Relaxed structures: RuFeCoSi

Films of RuFeCoSi with (110) faces were cut to different thicknesses. Each has the bulk's composition, and bare surfaces. The in-plane lattice was held at the bulk's, and all atoms relaxed.

RuFeCoSi (F-43m), spin-polarized, relaxed in LDA (VASP):
{"group": "F-43m", "cell": {"a": 5.664}, "sites": [["Co", "4d", 0.25, 0.25, 0.75], ["Fe", "4a", 0, 0, 0], ["Ru", "4c", 0.25, 0.25, 0.25], ["Si", "4b", 0, 0, 0.5]]}

The (110) surface of RuFeCoSi (F-43m), 4.0 Å film, spin-polarized, relaxed in LDA (VASP):
8
Lattice="5.6637 0 0 0 4.0048 0 0 0 15.0024" pbc="T T F"
Ru 4.304 0 6.514
Si 0.073 2.002 6.509
Fe 2.733 2.002 6.464
Co 1.386 0 6.689
Co 4.218 2.002 8.313
Si 2.905 0 8.493
Fe 5.565 0 8.539
Ru 1.472 2.002 8.488

The (110) surface of RuFeCoSi (F-43m), 6.0 Å film, spin-polarized, relaxed in LDA (VASP):
12
Lattice="5.6637 0 0 0 4.0048 0 0 0 17.0048" pbc="T T F"
Fe 2.786 2.002 6.437
Si 0.028 2.002 6.487
Ru 4.257 0 6.553
Co 1.404 0 6.661
Si 2.875 0 8.502
Fe 5.629 0 8.502
Ru 1.452 2.002 8.502
Co 4.244 2.002 8.502
Co 1.404 0 10.344
Ru 4.257 0 10.452
Si 0.028 2.002 10.518
Fe 2.786 2.002 10.568

The (110) surface of RuFeCoSi (F-43m), 8.0 Å film, spin-polarized, relaxed in LDA (VASP):
16
Lattice="5.6637 0 0 0 4.0048 0 0 0 19.0072" pbc="T T F"
Fe 2.775 2.002 6.436
Si 0.022 2.002 6.477
Ru 4.265 0 6.553
Co 1.407 0 6.652
Si 2.858 0 8.493
Fe 5.649 0 8.488
Ru 1.429 2.002 8.507
Co 4.249 2.002 8.502
Co 1.417 0 10.505
Ru 4.261 0 10.5
Si 0.026 2.002 10.514
Fe 2.817 2.002 10.519
Co 4.239 2.002 12.355
Si 2.854 0 12.53
Ru 1.434 2.002 12.454
Fe 5.607 0 12.571
